Relaxed structures: Cd3CoSe2S2

In Cd3CoSe2S2, the spins of the Co atoms were started parallel, alternating in sign from one plane of Co to the next, or absent. Indices refer to the conventional cell of the ordered crystal (Amm2). The atoms, the lattice and the sizes of the moments relaxed in each state.

Cd3CoSe2S2 (Amm2), spins ferromagnetic, relaxed in PBE (VASP):
{"group": "Amm2", "cell": {"a": 4.182, "b": 8.331, "c": 11.819}, "sites": [["Cd", "2a", 0, 0, 0.5075], ["Cd", "4e", 0.5, 0.2456, 0.7433], ["Co", "2a", 0, 0, 0.0077], ["S", "4d", 0, 0.2317, 0.116], ["Se", "2b", 0.5, 0, 0.3747], ["Se", "2b", 0.5, 0, 0.8915]]}

Cd3CoSe2S2 (Amm2), spins alternating (001) planes, relaxed in PBE (VASP):
{"group": "Amm2", "cell": {"a": 4.176, "b": 8.328, "c": 11.814}, "sites": [["Cd", "2a", 0, 0, 0.5078], ["Cd", "4e", 0.5, 0.2453, 0.7433], ["Co", "2a", 0, 0, 0.0078], ["S", "4d", 0, 0.2311, 0.1157], ["Se", "2b", 0.5, 0, 0.3746], ["Se", "2b", 0.5, 0, 0.8917]]}

Cd3CoSe2S2 (Amm2), spins alternating (100) planes, relaxed in PBE (VASP):
{"group": "Amm2", "cell": {"a": 4.165, "b": 8.324, "c": 11.806}, "sites": [["Cd", "2a", 0, 0, 0.5089], ["Cd", "4e", 0.5, 0.2461, 0.7433], ["Co", "2a", 0, 0, 0.0058], ["S", "4d", 0, 0.2302, 0.1155], ["Se", "2b", 0.5, 0, 0.3751], ["Se", "2b", 0.5, 0, 0.8927]]}

Cd3CoSe2S2 (Amm2), no spin, relaxed in PBE (VASP):
{"group": "Amm2", "cell": {"a": 4.14, "b": 8.407, "c": 11.41}, "sites": [["Cd", "2a", 0, 0, 0.5076], ["Cd", "4e", 0.5, 0.2382, 0.743], ["Co", "2a", 0, 0, 0.012], ["S", "4d", 0, 0.2273, 0.108], ["Se", "2b", 0.5, 0, 0.3688], ["Se", "2b", 0.5, 0, 0.9095]]}
